Relaxed structures: C

Biaxial strain was applied to pure C in the (0001) plane. Positive strain is tensile. The atoms and the rest of the lattice relaxed, so that the only stress is the imposed one.

C (R-3m), -2.4% biaxial strain in the (0001) plane, relaxed in rev-vdW-DF2 (Quantum ESPRESSO):
{"group": "R-3m", "cell": {"a": 2.406, "c": 20.111}, "sites": [["C", "6c", 0, 0, 0.0815], ["C", "6c", 0, 0, 0.2518]]}

C (R-3m), -2.4% biaxial strain in the (0001) plane, relaxed in LDA (VASP):
{"group": "R-3m", "cell": {"a": 2.389, "c": 20.236}, "sites": [["C", "6c", 0, 0, 0.0811], ["C", "6c", 0, 0, 0.2522]]}

C (R-3m), -1.2% biaxial strain in the (0001) plane, relaxed in rev-vdW-DF2 (Quantum ESPRESSO):
{"group": "R-3m", "cell": {"a": 2.435, "c": 20.181}, "sites": [["C", "6c", 0, 0, 0.0814], ["C", "6c", 0, 0, 0.2519]]}

C (R-3m), -1.2% biaxial strain in the (0001) plane, relaxed in LDA (VASP):
{"group": "R-3m", "cell": {"a": 2.419, "c": 20.292}, "sites": [["C", "6c", 0, 0, 0.081], ["C", "6c", 0, 0, 0.2523]]}

C (R-3m), +1.2% biaxial strain in the (0001) plane, relaxed in rev-vdW-DF2 (Quantum ESPRESSO):
{"group": "R-3m", "cell": {"a": 2.495, "c": 20.312}, "sites": [["C", "6c", 0, 0, 0.0813], ["C", "6c", 0, 0, 0.252]]}

C (R-3m), +1.2% biaxial strain in the (0001) plane, relaxed in LDA (VASP):
{"group": "R-3m", "cell": {"a": 2.478, "c": 20.429}, "sites": [["C", "6c", 0, 0, 0.0808], ["C", "6c", 0, 0, 0.2525]]}

C (R-3m), +2.4% biaxial strain in the (0001) plane, relaxed in rev-vdW-DF2 (Quantum ESPRESSO):
{"group": "R-3m", "cell": {"a": 2.524, "c": 20.375}, "sites": [["C", "6c", 0, 0, 0.0813], ["C", "6c", 0, 0, 0.252]]}

C (R-3m), +2.4% biaxial strain in the (0001) plane, relaxed in LDA (VASP):
{"group": "R-3m", "cell": {"a": 2.507, "c": 20.504}, "sites": [["C", "6c", 0, 0, 0.0807], ["C", "6c", 0, 0, 0.2526]]}

C (R-3m), +2.4% biaxial strain in the (0001) plane, other dimensions held, relaxed in rev-vdW-DF2 (Quantum ESPRESSO):
{"group": "R-3m", "cell": {"a": 2.524, "c": 20.244}, "sites": [["C", "6c", 0, 0, 0.0812], ["C", "6c", 0, 0, 0.2521]]}

C (R-3m), +2.4% biaxial strain in the (0001) plane, other dimensions held, relaxed in LDA (VASP):
{"group": "R-3m", "cell": {"a": 2.507, "c": 20.384}, "sites": [["C", "6c", 0, 0, 0.0806], ["C", "6c", 0, 0, 0.2527]]}
